Relaxed structures: RbKCuP

In RbKCuP, every Cu atom was replaced by Li, Ag or Au. Each began in the structure of RbKCuP, and the atoms and the lattice relaxed within its symmetry.

RbKLiP (P21/m), relaxed in PBEsol (GPAW):
{"group": "P2_1/m", "cell": {"a": 6.206, "b": 5.881, "c": 6.618, "beta": 103.68}, "sites": [["K", "2e", 0.2026, 0.25, 0.525], ["Li", "2a", 0, 0, 0], ["P", "2e", 0.2273, 0.75, 0.2511], ["Rb", "2e", 0.4553, 0.75, 0.8034]]}

RbKLiP (P21/m), relaxed in r2SCAN (VASP):
{"group": "P2_1/m", "cell": {"a": 6.191, "b": 5.93, "c": 6.729, "beta": 104.2}, "sites": [["K", "2e", 0.2076, 0.25, 0.5229], ["Li", "2a", 0, 0, 0], ["P", "2e", 0.2196, 0.75, 0.2482], ["Rb", "2e", 0.4516, 0.75, 0.8029]]}

RbKAgP (P21/m), relaxed in PBEsol (GPAW):
{"group": "P2_1/m", "cell": {"a": 6.234, "b": 5.948, "c": 6.417, "beta": 104.86}, "sites": [["Ag", "2a", 0, 0, 0], ["K", "2e", 0.1907, 0.25, 0.5208], ["P", "2e", 0.237, 0.75, 0.2583], ["Rb", "2e", 0.4613, 0.75, 0.8136]]}

RbKAuP (P21/m), relaxed in HSE06 (VASP):
{"group": "P2_1/m", "cell": {"a": 6.21, "b": 6.366, "c": 6.391, "beta": 106.99}, "sites": [["Au", "2a", 0, 0, 0], ["K", "2e", 0.1871, 0.25, 0.5156], ["P", "2e", 0.2272, 0.75, 0.2504], ["Rb", "2e", 0.4628, 0.75, 0.8202]]}

RbKAuP (P21/m), relaxed in PBEsol (GPAW):
{"group": "P2_1/m", "cell": {"a": 6.138, "b": 6.191, "c": 6.329, "beta": 106.46}, "sites": [["Au", "2a", 0, 0, 0], ["K", "2e", 0.1854, 0.25, 0.5134], ["P", "2e", 0.2339, 0.75, 0.2573], ["Rb", "2e", 0.4634, 0.75, 0.822]]}
